Relaxed structures: Zr4PtPd3Si4

In Zr4PtPd3Si4, one Zr atom in 8 (site 2 of 4) was replaced by Sc or V. All runs used one cell of 24 atoms, in which the atoms and the lattice relaxed.

Zr4PtPd3Si4 (Pm), relaxed in PBE:
{"group": "Pm", "cell": {"a": 6.658, "b": 3.909, "c": 7.646, "beta": 90.13}, "sites": [["Pd", "1a", 0.1427, 0, 0.5618], ["Pd", "1b", 0.3555, 0.5, 0.0621], ["Pd", "1b", 0.8556, 0.5, 0.438], ["Pt", "1a", 0.6449, 0, 0.9386], ["Si", "1a", 0.2633, 0, 0.8764], ["Si", "1a", 0.7612, 0, 0.6232], ["Si", "1b", 0.2384, 0.5, 0.3772], ["Si", "1b", 0.7386, 0.5, 0.1225], ["Zr", "1a", 0.027, 0, 0.1785], ["Zr", "1a", 0.5253, 0, 0.3202], ["Zr", "1b", 0.4743, 0.5, 0.6802], ["Zr", "1b", 0.9733, 0.5, 0.8213]]}

Sc substituting for Zr (site 2 of 4) in Zr4PtPd3Si4 (Pm), 1 in 8, relaxed in PBE:
24
Lattice="3.9186 -0.0235 -6.6494 3.9186 0.0235 6.6494 -3.9186 -7.6402 -0.0045" pbc="T T T"
Si 1.959 -2.889 -5.066
Si -0.002 -6.738 -4.918
Sc 1.959 -5.221 -3.501
Zr 3.921 -2.443 -3.159
Pd -0.005 -7.155 -2.37
Si 1.959 -0.956 -1.754
Si 5.878 -0.944 -1.757
Si -0.011 -4.757 -1.575
Si 3.929 -4.757 -1.575
Pd 1.959 -3.371 -0.978
Zr -1.959 -6.281 -0.182
Zr 1.959 -6.278 -0.18
Zr 0.001 -1.372 0.17
Zr 3.918 -1.372 0.17
Pd 0.002 -4.302 0.984
Pd 3.916 -4.302 0.984
Si 1.959 -2.868 1.574
Si 0.002 -6.715 1.731
Pt 1.959 -0.456 2.351
Pt 5.878 -0.453 2.36
Zr 1.959 -5.179 3.164
Zr 3.916 -2.42 3.49
Pd 0.005 -7.132 4.279
Pd 1.959 -3.322 5.704

V substituting for Zr (site 2 of 4) in Zr4PtPd3Si4 (Pm), 1 in 8, spin-polarized, relaxed in PBE:
24
Lattice="3.9021 -0.0054 -6.6015 3.9021 0.0054 6.6015 -3.9021 -7.5934 0.0162" pbc="T T T"
Si 1.951 -2.973 -4.998
Si 0.025 -6.627 -4.818
V 1.951 -5.144 -3.469
Zr 3.884 -2.446 -3.126
Pd 0.018 -7.109 -2.327
Si 5.853 -0.973 -1.742
Si 1.951 -0.904 -1.734
Si 0.049 -4.747 -1.616
Si 3.853 -4.747 -1.616
Pd 1.951 -3.324 -0.952
Zr 1.951 -6.246 -0.178
Zr -1.951 -6.202 -0.143
Zr -0.013 -1.349 0.191
Zr 3.915 -1.349 0.191
Pd 0.014 -4.267 0.968
Pd 3.888 -4.267 0.968
Si 1.951 -2.844 1.59
Si -0.025 -6.622 1.783
Pt 5.853 -0.487 2.327
Pt 1.951 -0.443 2.353
Zr 1.951 -5.159 3.136
Zr 3.92 -2.44 3.475
Pd -0.018 -7.104 4.274
Pd 1.951 -3.348 5.659
